Relaxed structures: MgCdGe2As4

The Mg and Cd atoms of MgCdGe2As4 were arranged in different patterns on the sites that they share. All patterns used one cell of 24 atoms with 6 of these sites, and the atoms and the lattice relaxed.

MgCdGe2As4 (C2), I-4 order, relaxed in HSE06:
{"group": "C2", "cell": {"a": 8.449, "b": 11.198, "c": 5.975, "beta": 134.98}, "sites": [["As", "4c", 0.2223, 0.6233, 0.9692], ["As", "4c", 0.2469, 0.8769, 0.5245], ["Cd", "2b", 0, 0.25, 0.5], ["Ge", "2a", 0, 0.4999, 0], ["Ge", "2b", 0, 0.7499, 0.5], ["Mg", "2a", 0, 0, 0]]}

MgCdGe2As4 (C2), I-4 order, relaxed in PBEsol:
{"group": "C2", "cell": {"a": 8.414, "b": 11.169, "c": 5.953, "beta": 134.96}, "sites": [["As", "4c", 0.2246, 0.6238, 0.9727], ["As", "4c", 0.2478, 0.8765, 0.5231], ["Cd", "2b", 0, 0.25, 0.5], ["Ge", "2a", 0, 0.4997, 0], ["Ge", "2b", 0, 0.7497, 0.5], ["Mg", "2a", 0, 0, 0]]}

MgCdGe2As4 (C2), I-4 order, relaxed in r2SCAN:
{"group": "C2", "cell": {"a": 8.443, "b": 11.184, "c": 5.971, "beta": 134.98}, "sites": [["As", "4c", 0.2228, 0.6233, 0.9697], ["As", "4c", 0.2467, 0.8769, 0.5239], ["Cd", "2b", 0, 0.25, 0.5], ["Ge", "2a", 0, 0.4998, 0], ["Ge", "2b", 0, 0.7498, 0.5], ["Mg", "2a", 0, 0, 0]]}

MgCdGe2As4 (P1), relaxed in PBEsol:
24
Lattice="-2.982 -2.982 -5.5891 -2.9763 -2.9764 5.5831 -11.9025 5.9442 -0.0032" pbc="T T T"
As -4.454 -1.342 -4.204
As -13.406 1.314 -4.207
Cd -5.946 -2.987 -2.786
Ge -8.936 -0.011 -2.802
Mg -11.937 2.949 -2.811
As -7.601 -1.487 -1.387
As -1.643 -1.497 -1.407
As -16.218 1.452 -1.369
As -10.268 1.502 -1.427
Ge -8.939 -2.985 -0.005
Ge -2.978 -2.972 -0.004
Cd -11.907 0.03 0.006
Mg -5.956 -0.013 -0.014
Ge -8.925 2.969 -0.012
Mg -11.919 5.922 -0.007
As -10.42 -1.636 1.395
As -4.473 -1.631 1.382
As -13.423 1.636 1.428
As -7.42 1.635 1.367
Ge -5.948 -2.977 2.782
Cd -8.9 -0.004 2.789
Ge -11.9 2.966 2.791
As -7.284 -1.513 4.206
As -10.548 1.487 4.191

MgCdGe2As4 (C2), C2 order, relaxed in PBEsol:
{"group": "C2", "cell": {"a": 8.426, "b": 11.175, "c": 13.305, "beta": 108.45}, "sites": [["As", "4c", 0.064, 0.7109, 0.6594], ["As", "4c", 0.0731, 0.4591, 0.1752], ["As", "4c", 0.0881, 0.9549, 0.1566], ["As", "4c", 0.098, 0.2075, 0.6751], ["As", "4c", 0.2327, 0.2075, 0.991], ["As", "4c", 0.2412, 0.9591, 0.5075], ["Cd", "2b", 0, 0.3333, 0.5], ["Cd", "4c", 0.1699, 0.0831, 0.3309], ["Ge", "2a", 0, 0.0833, 0], ["Ge", "2b", 0, 0.8339, 0.5], ["Ge", "4c", 0.167, 0.3335, 0.8331], ["Ge", "4c", 0.1678, 0.5837, 0.3337], ["Mg", "2a", 0, 0.5839, 0], ["Mg", "4c", 0.1718, 0.8334, 0.8348]]}

MgCdGe2As4 (C2), C2 order, relaxed in r2SCAN:
{"group": "C2", "cell": {"a": 8.449, "b": 11.192, "c": 13.347, "beta": 108.44}, "sites": [["As", "4c", 0.0627, 0.7112, 0.6591], ["As", "4c", 0.0728, 0.4587, 0.1745], ["As", "4c", 0.0884, 0.9549, 0.1558], ["As", "4c", 0.1008, 0.2079, 0.6769], ["As", "4c", 0.2328, 0.2074, 0.9918], ["As", "4c", 0.2407, 0.9593, 0.5095], ["Cd", "2b", 0, 0.333, 0.5], ["Cd", "4c", 0.1698, 0.0831, 0.3315], ["Ge", "2a", 0, "1/12", 0], ["Ge", "2b", 0, 0.8337, 0.5], ["Ge", "4c", 0.167, 0.5836, 0.3324], ["Ge", "4c", 0.1676, 0.3334, 0.8345], ["Mg", "2a", 0, 0.584, 0], ["Mg", "4c", 0.1708, 0.8335, 0.8344]]}
